Relaxed structures: GaB12C2

A uniaxial stress strained GaB12C2 along [0001]. Positive strain is tensile. Indices refer to the conventional cell of the ordered crystal (R-3m). The atoms and the rest of the lattice relaxed, so that the only stress is the imposed one.

GaB12C2 (R-3m), -2.4% uniaxial strain along [0001], relaxed in PBEsol (GPAW):
{"group": "R-3m", "cell": {"a": 5.64, "c": 12.47}, "sites": [["B", "18h", 0.0076, 0.5038, 0.3134], ["B", "18h", 0.1074, 0.2148, 0.8861], ["C", "6c", 0, 0, 0.3517], ["Ga", "3b", 0, 0, 0.5]]}

GaB12C2 (R-3m), -1.2% uniaxial strain along [0001], relaxed in PBEsol (GPAW):
{"group": "R-3m", "cell": {"a": 5.634, "c": 12.624}, "sites": [["B", "18h", 0.0078, 0.5039, 0.3135], ["B", "18h", 0.1078, 0.2155, 0.8867], ["C", "6c", 0, 0, 0.353], ["Ga", "3b", 0, 0, 0.5]]}

GaB12C2 (R-3m), +1.2% uniaxial strain along [0001], relaxed in PBEsol (GPAW):
{"group": "R-3m", "cell": {"a": 5.622, "c": 12.93}, "sites": [["B", "18h", 0.0082, 0.5041, 0.3136], ["B", "18h", 0.1083, 0.2167, 0.8876], ["C", "6c", 0, 0, 0.3554], ["Ga", "3b", 0, 0, 0.5]]}

GaB12C2 (R-3m), +2.4% uniaxial strain along [0001], relaxed in PBEsol (GPAW):
{"group": "R-3m", "cell": {"a": 5.617, "c": 13.084}, "sites": [["B", "18h", 0.0084, 0.5042, 0.3136], ["B", "18h", 0.1086, 0.2171, 0.8881], ["C", "6c", 0, 0, 0.3566], ["Ga", "3b", 0, 0, 0.5]]}

GaB12C2 (R-3m), +2.4% uniaxial strain along [0001], other dimensions held, relaxed in PBEsol (GPAW):
{"group": "R-3m", "cell": {"a": 5.628, "c": 13.084}, "sites": [["B", "18h", 0.0084, 0.5042, 0.3136], ["B", "18h", 0.1085, 0.217, 0.8881], ["C", "6c", 0, 0, 0.3566], ["Ga", "3b", 0, 0, 0.5]]}
